Computed properties of ThIrIn (P-62m)

This crystal was derived from ThIrGa (P-62m) by replacing Ga by In.

r2SCAN: meta-GGA DFT (our DFT code), gave the structure
PBEsol: plane-wave DFT (our DFT code), relaxed for itself
MACE-MPA-0: machine-learned potential, relaxed for itself

Computing times, on virtual CPUs of a shared Intel Xeon (Granite Rapids) server
Method | k-points | One run
r2SCAN (our DFT code) | 6×6×8 | 3.8 min on 1 CPU
r2SCAN (VASP) | 6×6×8 | not given
PBEsol (our DFT code) | 6×6×8 | 2.2 min on 1 CPU
LAK (VASP) | 6×6×8 | not given
MACE-MPA-0 | n/a | under 1 s on 1 CPU
One run is the wall time to compute the 9-atom cell from scratch, at fixed geometry with those k-points, plus any analysis of its bands, orbitals and charges, which differs between methods.

The density of states is a broadened average over interpolated bands, and can be 20% or more from the value at the Fermi level itself.

data_ThIrIn
_symmetry_space_group_name_H-M 'P-62m'
_symmetry_Int_Tables_number 189
_cell_length_a 7.644
_cell_length_b 7.644
_cell_length_c 4.039
_cell_angle_alpha 90
_cell_angle_beta 90
_cell_angle_gamma 120
loop_
_atom_site_label
_atom_site_fract_x
_atom_site_fract_y
_atom_site_fract_z
In1 0 0.7521 0
Ir1 0.3333 0.6667 0
Ir2 0 0 0.5
Th1 0 0.4126 0.5

Property | Method and value
Formation energy (eV/atom) | r2SCAN gives −0.875, PBEsol gives −0.751, MACE-MPA-0 gives −0.760
Volume per atom (Å³) | r2SCAN gives 22.71, PBEsol gives 22.07, MACE-MPA-0 gives 22.87
Bulk modulus (GPa) | MACE-MPA-0 gives 123
Density of states at E_F (states/eV per atom) | r2SCAN gives 0.64, PBEsol gives 0.69
Highest phonon at Γ (cm⁻¹) | PBEsol gives 177, MACE-MPA-0 gives 170

It has no band gap in r2SCAN.

At 0 K, PBEsol finds no imaginary vibration at the zone centre.